Ta4NbBi (Amm2)

This crystal was built from Nb5Bi (Cmmm) by replacing 80% of the Nb by Ta in an ordered pattern.

Structure relaxed by r2SCAN in a DFT program. Relaxed separately: the hybrid HSE06, PBEsol and the machine-learned potential SevenNet-l3i5.

Computing times, on virtual CPUs of a shared AMD EPYC server
Method | k-points | One run
r2SCAN | 8×8×10 | 1.7 min on 1 CPU
PBEsol | 8×8×10 | 70 s on 1 CPU
HSE06 | 7×7×8 | 61 s on 6 CPUs
SevenNet-l3i5 | n/a | under 1 s on 1 CPU
One run is the wall time to compute the 6-atom cell from scratch, at fixed geometry with those k-points, plus any analysis of its bands, orbitals and charges, which differs between methods.

HSE06 tends to make a metal's bands too wide and its moments too large, so a GGA is often nearer to measurement. The density of states is a broadened average over interpolated bands, and can be 20% or more from the value at the Fermi level itself.

Property | Method and value
Formation energy (eV/atom) | r2SCAN gives 0.129, HSE06 gives 0.053, PBEsol gives 0.132, SevenNet-l3i5 gives 0.215
Volume per atom (Å³) | r2SCAN gives 18.94, HSE06 gives 18.84, PBEsol gives 18.57, SevenNet-l3i5 gives 19.23
Bulk modulus (GPa) | SevenNet-l3i5 gives 169
Density of states within 0.4 eV of E_F (states/eV per atom) | r2SCAN gives 0.66, HSE06 gives 0.50, PBEsol gives 0.73

It has no band gap in r2SCAN, and the states at the Fermi level are mainly Ta d. It has none in HSE06 either.

At 0 K, r2SCAN finds no imaginary vibration at the zone centre, though PBEsol finds almost no stiffness against one strain. In r2SCAN it is unstable against its elements.

The crystal is orthorhombic (Amm2). Its primitive cell in POSCAR format:
Ta4NbBi
1.0
2.32 -6.8864 0
2.32 6.8864 0
0 0 3.5565
Ta Nb Bi
4 1 1
Direct
0.9994 0.0006 0
0.6759 0.3241 0
0.3243 0.6757 0
0.8371 0.1629 0.5
0.1628 0.8372 0.5
0.5005 0.4995 0.5